Relaxed structures: HfZrCN

A uniaxial stress strained HfZrCN along [010]. Positive strain is tensile. Indices refer to the conventional cell of the ordered crystal (Pm). The atoms and the rest of the lattice relaxed, so that the only stress is the imposed one.

HfZrCN (Pm), relaxed in PBEsol (Quantum ESPRESSO):
{"group": "Pm", "cell": {"a": 5.61, "b": 3.244, "c": 10.751, "beta": 99.99}, "sites": [["C", "1a", 0.2484, 0, 0.7523], ["C", "1a", 0.5046, 0, 0.5001], ["C", "1a", 0.9949, 0, 0.9997], ["C", "1b", 0.2474, 0.5, 0.2491], ["Hf", "1a", 0.6249, 0, 0.8748], ["Hf", "1a", 0.8754, 0, 0.6255], ["Hf", "1b", 0.1248, 0.5, 0.875], ["Hf", "1b", 0.8762, 0.5, 0.1237], ["N", "1a", 0.7514, 0, 0.2467], ["N", "1b", 0.5039, 0.5, 0.9956], ["N", "1b", 0.7533, 0.5, 0.7514], ["N", "1b", 0.9966, 0.5, 0.5051], ["Zr", "1a", 0.1265, 0, 0.3748], ["Zr", "1a", 0.3728, 0, 0.125], ["Zr", "1b", 0.3753, 0.5, 0.6258], ["Zr", "1b", 0.6236, 0.5, 0.3755]]}

HfZrCN (Pm), -1% uniaxial strain along [010], relaxed in PBEsol (Quantum ESPRESSO):
{"group": "Pm", "cell": {"a": 5.622, "b": 3.211, "c": 10.779, "beta": 100.07}, "sites": [["C", "1a", 0.2483, 0, 0.7523], ["C", "1a", 0.5046, 0, 0.5002], ["C", "1a", 0.9949, 0, 0.9996], ["C", "1b", 0.2474, 0.5, 0.2491], ["Hf", "1a", 0.625, 0, 0.8748], ["Hf", "1a", 0.8752, 0, 0.6255], ["Hf", "1b", 0.1248, 0.5, 0.875], ["Hf", "1b", 0.8765, 0.5, 0.1238], ["N", "1a", 0.7514, 0, 0.2467], ["N", "1b", 0.5039, 0.5, 0.9956], ["N", "1b", 0.7533, 0.5, 0.7514], ["N", "1b", 0.9966, 0.5, 0.505], ["Zr", "1a", 0.1267, 0, 0.3749], ["Zr", "1a", 0.3727, 0, 0.1248], ["Zr", "1b", 0.3753, 0.5, 0.6258], ["Zr", "1b", 0.6234, 0.5, 0.3753]]}

HfZrCN (Pm), +1% uniaxial strain along [010], relaxed in PBEsol (Quantum ESPRESSO):
{"group": "Pm", "cell": {"a": 5.599, "b": 3.276, "c": 10.725, "beta": 99.91}, "sites": [["C", "1a", 0.2484, 0, 0.7523], ["C", "1a", 0.5046, 0, 0.5001], ["C", "1a", 0.995, 0, 0.9998], ["C", "1b", 0.2474, 0.5, 0.2491], ["Hf", "1a", 0.6248, 0, 0.8748], ["Hf", "1a", 0.8756, 0, 0.6255], ["Hf", "1b", 0.1249, 0.5, 0.875], ["Hf", "1b", 0.8759, 0.5, 0.1235], ["N", "1a", 0.7513, 0, 0.2467], ["N", "1b", 0.5039, 0.5, 0.9955], ["N", "1b", 0.7534, 0.5, 0.7514], ["N", "1b", 0.9966, 0.5, 0.5051], ["Zr", "1a", 0.1263, 0, 0.3747], ["Zr", "1a", 0.3729, 0, 0.1251], ["Zr", "1b", 0.3753, 0.5, 0.6258], ["Zr", "1b", 0.6237, 0.5, 0.3756]]}

HfZrCN (Pm), +2% uniaxial strain along [010], relaxed in PBEsol (Quantum ESPRESSO):
{"group": "Pm", "cell": {"a": 5.588, "b": 3.309, "c": 10.7, "beta": 99.85}, "sites": [["C", "1a", 0.2484, 0, 0.7524], ["C", "1a", 0.5046, 0, 0.5], ["C", "1a", 0.995, 0, 0.9998], ["C", "1b", 0.2473, 0.5, 0.2491], ["Hf", "1a", 0.6248, 0, 0.8748], ["Hf", "1a", 0.8758, 0, 0.6255], ["Hf", "1b", 0.125, 0.5, 0.875], ["Hf", "1b", 0.8757, 0.5, 0.1234], ["N", "1a", 0.7513, 0, 0.2467], ["N", "1b", 0.5039, 0.5, 0.9954], ["N", "1b", 0.7534, 0.5, 0.7514], ["N", "1b", 0.9966, 0.5, 0.5052], ["Zr", "1a", 0.1261, 0, 0.3745], ["Zr", "1a", 0.373, 0, 0.1253], ["Zr", "1b", 0.3754, 0.5, 0.6258], ["Zr", "1b", 0.6239, 0.5, 0.3758]]}

HfZrCN (Pm), +2% uniaxial strain along [010], other dimensions held, relaxed in PBEsol (Quantum ESPRESSO):
{"group": "Pm", "cell": {"a": 5.61, "b": 3.309, "c": 10.751, "beta": 99.99}, "sites": [["C", "1a", 0.2484, 0, 0.7524], ["C", "1a", 0.5046, 0, 0.5], ["C", "1a", 0.9949, 0, 0.9998], ["C", "1b", 0.2473, 0.5, 0.2491], ["Hf", "1a", 0.6248, 0, 0.8749], ["Hf", "1a", 0.8758, 0, 0.6254], ["Hf", "1b", 0.1249, 0.5, 0.8749], ["Hf", "1b", 0.8759, 0.5, 0.1233], ["N", "1a", 0.7514, 0, 0.2467], ["N", "1b", 0.504, 0.5, 0.9953], ["N", "1b", 0.7534, 0.5, 0.7514], ["N", "1b", 0.9965, 0.5, 0.5053], ["Zr", "1a", 0.1263, 0, 0.3744], ["Zr", "1a", 0.3729, 0, 0.1254], ["Zr", "1b", 0.3753, 0.5, 0.6258], ["Zr", "1b", 0.6237, 0.5, 0.3759]]}
